Relaxed structures: WTiCSi

In WTiCSi, every Ti atom was replaced by Nb, Hf or Ta. Each began in the structure of WTiCSi, and the atoms and the lattice relaxed within its symmetry.

WTiCSi (R3m), unstable to distortion according to a learned potential, relaxed in r2SCAN (VASP):
{"group": "R3m", "cell": {"a": 3.074, "c": 19.16}, "sites": [["C", "3a", 0, 0, 0.2501], ["Si", "3a", 0, 0, 0.7475], ["Ti", "3a", 0, 0, 0.525], ["W", "3a", 0, 0, 0.9775]]}

WTiCSi (R3m), unstable to distortion according to a learned potential, relaxed in PBEsol (VASP):
{"group": "R3m", "cell": {"a": 3.032, "c": 19.325}, "sites": [["C", "3a", 0, 0, 0.7504], ["Si", "3a", 0, 0, 0.2514], ["Ti", "3a", 0, 0, 0.4751], ["W", "3a", 0, 0, 0.0231]]}

WNbCSi (R3m), unstable to distortion according to a learned potential, relaxed in r2SCAN (VASP):
{"group": "R3m", "cell": {"a": 3.129, "c": 19.302}, "sites": [["C", "3a", 0, 0, 0.7465], ["Nb", "3a", 0, 0, 0.4762], ["Si", "3a", 0, 0, 0.2542], ["W", "3a", 0, 0, 0.0231]]}

WNbCSi (R3m), unstable to distortion according to a learned potential, relaxed in PBEsol (VASP):
{"group": "R3m", "cell": {"a": 3.086, "c": 19.501}, "sites": [["C", "3a", 0, 0, 0.7469], ["Nb", "3a", 0, 0, 0.4763], ["Si", "3a", 0, 0, 0.2536], ["W", "3a", 0, 0, 0.0233]]}

WTaCSi (R3m), unstable to distortion according to a learned potential, relaxed in r2SCAN (VASP):
{"group": "R3m", "cell": {"a": 3.104, "c": 19.486}, "sites": [["C", "3a", 0, 0, 0.2529], ["Si", "3a", 0, 0, 0.747], ["Ta", "3a", 0, 0, 0.5235], ["W", "3a", 0, 0, 0.9766]]}

WTaCSi (R3m), unstable to distortion according to a learned potential, relaxed in PBEsol (VASP):
{"group": "R3m", "cell": {"a": 3.073, "c": 19.593}, "sites": [["C", "3a", 0, 0, 0.7473], ["Si", "3a", 0, 0, 0.2527], ["Ta", "3a", 0, 0, 0.4767], ["W", "3a", 0, 0, 0.0234]]}

WHfCSi (R3m), held on the lattice of WTiCSi, relaxed in r2SCAN (VASP):
{"group": "R3m", "cell": {"a": 3.074, "c": 19.159}, "sites": [["C", "3a", 0, 0, 0.7453], ["Hf", "3a", 0, 0, 0.4786], ["Si", "3a", 0, 0, 0.2561], ["W", "3a", 0, 0, 0.02]]}

WHfCSi (R3m), held on the lattice of WTiCSi, relaxed in PBEsol (VASP):
{"group": "R3m", "cell": {"a": 3.032, "c": 19.325}, "sites": [["C", "3a", 0, 0, 0.7454], ["Hf", "3a", 0, 0, 0.4787], ["Si", "3a", 0, 0, 0.2555], ["W", "3a", 0, 0, 0.0204]]}
